Crystal record: ScWCr4 (F-43m)

The starting structure is a calculated one from the Alexandria database (agm003204441).

Method
The geometry is from r2SCAN (our DFT code, 500 eV cutoff) under symmetry constraints. Values from PBEsol (our DFT code), the machine-learned potential MACE-MPA-0 and the hybrid HSE06 (our DFT code) follow a separate relaxation.

Computing times, on virtual CPUs of a shared AMD EPYC server
Method | k-points | One run
r2SCAN (our DFT code) | 10×10×10 | 33 s on 1 CPU
r2SCAN (VASP) | 10×10×10 | not given
PBEsol (our DFT code) | 10×10×10 | 19 s on 1 CPU
r2SCAN (our DFT code, second run) | 10×10×10 | 64 s on 1 CPU
HSE06 (our DFT code) | 10×10×10 | 59 s on 8 CPUs
MACE-MPA-0 | n/a | under 1 s on 1 CPU
One run is the wall time to compute the 6-atom cell from scratch, at fixed geometry with those k-points, plus any analysis of its bands, orbitals and charges, which differs between methods.

The properties listed below are for a state with no moment on Cr. HSE06 tends to make a metal's bands too wide and its moments too large, so a GGA is often nearer to measurement. The density of states is a broadened average over interpolated bands, and can be 20% or more from the value at the Fermi level itself.

Properties
Property | r2SCAN | PBEsol | MACE-MPA-0 | HSE06
Formation energy (eV/atom) | 0.236 | 0.029 | 0.065 | 0.801
Bulk modulus (GPa) | n/a | 231 | 165 | 244
Density of states within 0.4 eV of E_F (states/eV per atom) | 0.64 | 0.74 | n/a | 0.41
Shear modulus (GPa) | n/a | 89 | 52 | 80

Stability
At 0 K, PBEsol finds no imaginary vibration at the zone centre. In r2SCAN it is unstable against its elements.

Structure
The crystal is cubic (F-43m). Its primitive cell in extended XYZ format, in Å:
6
Lattice="0 3.4416 3.4416 3.4416 0 3.4416 3.4416 3.4416 0" pbc="T T T"
Sc 0 0 0
Cr 4.3 2.583 4.3
Cr 4.3 4.3 2.583
Cr 2.583 2.583 2.583
Cr 2.583 4.3 4.3
W 5.162 5.162 5.162